Relaxed structures: HfZrTaSe6

Biaxial strain was applied to a sheet of HfZrTaSe6 in its plane. Positive strain is tensile. Only the atoms relaxed in the strained cells.

A sheet of HfZrTaSe6, -0.75% biaxial strain in its plane, relaxed in PBEsol:
9
Lattice="-9.5065 0.001 0 0.676 -3.5217 0 0 0 16.2826" pbc="T T F"
Se -6.772 -3.126 6.5
Se -0.755 -1.971 6.502
Se -4.017 -0.771 6.547
Ta -2.71 -2.346 8.142
Hf -6.103 -1.172 8.138
Zr -0.018 -0.003 8.136
Se -2.106 -0.404 9.749
Se -4.704 -2.729 9.751
Se -8.137 -1.562 9.78

A sheet of HfZrTaSe6, +0.75% biaxial strain in its plane, relaxed in PBEsol:
9
Lattice="-9.6502 0.001 0 0.6862 -3.575 0 0 0 16.2826" pbc="T T F"
Se -6.876 -3.173 6.524
Se -0.771 -2.001 6.525
Se -4.074 -0.782 6.569
Ta -2.747 -2.381 8.142
Hf -6.195 -1.189 8.135
Zr -0.02 -0.004 8.138
Se -4.772 -2.769 9.727
Se -2.142 -0.411 9.729
Se -8.259 -1.585 9.755

A sheet of HfZrTaSe6, +1.5% biaxial strain in its plane, relaxed in PBEsol:
9
Lattice="-9.722 0.001 0 0.6913 -3.6016 0 0 0 16.2826" pbc="T T F"
Se -6.928 -3.197 6.537
Se -0.779 -2.017 6.536
Se -4.102 -0.787 6.58
Ta -2.767 -2.398 8.143
Hf -6.241 -1.198 8.134
Zr -0.021 -0.004 8.139
Se -4.806 -2.79 9.715
Se -8.32 -1.597 9.742
Se -2.159 -0.414 9.719
